Relaxed structures: CuAgAs2O4

In CuAgAs2O4, every As atom was replaced by P, Sb or Bi. Each began in the structure of CuAgAs2O4, and the atoms and the lattice relaxed within its symmetry.

CuAgAs2O4 (P1), relaxed in HSE06 (VASP):
8
Lattice="4.6217 -2.2139 -0.0799 4.7571 2.4466 -0.1518 -2.5774 -0.1466 6.2419" pbc="T T T"
O 2.217 -0.701 0.54
As 7.424 0.055 0.84
O 6.157 -0.251 1.945
Ag 0.338 -0.132 2.025
Cu 6.662 0.187 3.85
O 0.719 -0.631 4.257
As -0.684 -0.219 5.119
O 4.293 -0.739 5.508

CuAgP2O4 (P1), relaxed in PBEsol (VASP):
8
Lattice="4.626 -2.0599 -0.0541 4.7755 2.3142 -0.1335 -2.5862 -0.1722 5.7685" pbc="T T T"
O 6.408 1.175 0.01
P 7.388 0.135 0.82
Ag 4.614 -1.309 1.573
O 6.482 -0.399 1.949
O 0.397 -0.87 3.781
Cu 2.133 -1.632 3.948
P -0.614 -0.215 4.734
O 0.364 0.839 5.555

CuAgSb2O4 (started in P1), relaxed in PBEsol (VASP) (doubtful: it relaxed to a cell whose proportions differ from the given one's by over 8%):
{"group": "Cm", "cell": {"a": 9.674, "b": 4.056, "c": 7.133, "beta": 110.8}, "sites": [["Ag", "2a", 0.2933, 0.5, 0.6555], ["Cu", "2a", 0.0616, 0, 0.3463], ["O", "2a", 0.1369, 0.5, 0.3186], ["O", "2a", 0.1449, 0.5, 0.9012], ["O", "2a", 0.1777, 0, 0.6428], ["O", "2a", 0.2294, 0, 0.1111], ["Sb", "2a", 0.0729, 0, 0.829], ["Sb", "2a", 0.288, 0.5, 0.1956]]}

CuAgSb2O4 (P1), relaxed in HSE06 (VASP):
8
Lattice="4.9635 -2.0437 -0.1081 4.9763 2.0053 -0.1177 -2.7144 0.0322 6.8558" pbc="T T T"
O 2.55 -0.308 0.601
Sb 7.981 -0.327 0.992
O 6.528 -0.318 2.227
Ag 0.382 -0.299 2.313
Cu 6.852 -0.325 4.259
O 0.906 -0.284 4.625
Sb -0.792 -0.278 5.519
O 4.486 -0.297 5.989

CuAgBi2O4 (P1), unstable to distortion according to a learned potential, relaxed in PBEsol (VASP):
8
Lattice="4.8734 -2.1816 -0.0752 4.8541 2.1241 -0.0929 -2.6266 0.0091 6.9219" pbc="T T T"
O 2.584 -0.331 0.704
Bi 8.049 -0.355 1.041
Ag 0.775 -0.333 2.347
O 6.502 -0.355 2.422
Cu 6.029 -0.357 4.348
O 0.846 -0.332 4.605
Bi -0.953 -0.335 5.638
O 4.584 -0.359 5.921

CuAgP2O4 (P1), held on the lattice of CuAgAs2O4, relaxed in r2SCAN (VASP):
8
Lattice="4.5145 -2.2125 -0.0129 4.6005 2.3503 -0.0725 -2.409 -0.1058 6.165" pbc="T T T"
O 6.225 1.036 -0.027
P 7.126 0.011 0.887
Ag 4.481 -1.45 1.674
O 6.235 -0.37 2.061
O 0.593 -0.746 4.18
Cu 2.221 -1.684 4.357
P -0.467 -0.23 5.137
O 0.359 0.844 6.083

CuAgP2O4 (P1), held on the lattice of CuAgAs2O4, relaxed in PBEsol (VASP):
8
Lattice="4.4367 -2.3144 0.0324 4.4393 2.2926 -0.009 -2.2726 -0.0427 6.0326" pbc="T T T"
O 2.649 0.897 0.011
O 6.004 0.889 0.026
P 6.944 -0.092 0.955
Ag 4.393 -1.526 1.785
O 6.079 -0.417 2.197
Cu 2.274 -1.804 4.14
O 0.734 -0.689 4.09
P -0.392 -0.217 5.012
